Computed properties of CuAgZn4Al2Se8 (Cm)

This crystal was modelled from AgZn2GaSe4 (Pm) by replacing Ga by Al, then replacing 50% of the Ag by Cu in an ordered pattern.

Method
HSE06: hybrid DFT (VASP), gave the structure
r2SCAN: meta-GGA DFT (VASP), relaxed for itself

Computing times, on virtual CPUs of a shared Intel Xeon server
Method | k-points | One run
HSE06 (VASP) | 2×2×2 | 9.5 min on 16 CPUs
r2SCAN (VASP) | 4×4×4 | 5.8 min on 16 CPUs
HSEsol (VASP) | 2×2×2 | 2.9 min on 16 CPUs
One run is the wall time to compute the 16-atom cell from scratch, at fixed geometry with those k-points, plus any analysis of its bands, orbitals and charges, which differs between methods. Semilocal runs correct the energies, forces and stresses of HSE06 (VASP) for a coarse k-mesh, and a single run's time leaves them out.

The HSE06 k-mesh is coarse, which can put its gap about 0.05 eV off.

Structure
The crystal is monoclinic (Cm). Its primitive cell in POSCAR format:
CuAgZn4Al2Se8
1.0
-6.6592 -3.9971 -0.0159
6.6592 -3.9971 0.0159
-0.0028 3.9971 7.02
Zn Al Se Cu Ag
4 2 8 1 1
Direct
0.0662 0.5942 0.6604
0.5741 0.088 0.6621
0.5092 0.4907 0.5005
0.0097 0.9913 0.5005
0.5799 0.0967 0.1763
0.0796 0.5964 0.1763
0.8932 0.7837 0.677
0.3956 0.27 0.6656
0.8151 0.1947 0.0098
0.303 0.7023 0.0053
0.392 0.2588 0.176
0.9172 0.784 0.176
0.8141 0.1853 0.4955
0.3102 0.6814 0.4955
0.0003 0.0045 0.0049
0.5012 0.5096 0.0108

Properties
Property | Method and value
Band gap (eV) | HSE06 gives 1.19, r2SCAN gives 0.57
Formation energy (eV/atom) | HSE06 gives −0.783, r2SCAN gives −0.748
Volume per atom (Å³) | HSE06 gives 23.36, r2SCAN gives 23.06

In HSE06 the gap is direct in this ordered cell; the valence edge is mainly Se p and Cu d; the conduction edge is mainly Se s, Zn s and Al s. Local-orbital LDA in the program GPAW disagrees on the band gap, giving 0.00 eV. PBEsol in the program VASP disagrees on the band gap, giving 0.10 eV.

Stability
At 0 K, the machine-learned potential PET-OMat-S+D3(BJ) finds no imaginary vibration at the zone centre. Its HSE06 energy of mixing from AgZn2AlSe4 and CuZn2AlSe4 in the Pm structure is +3 meV/atom.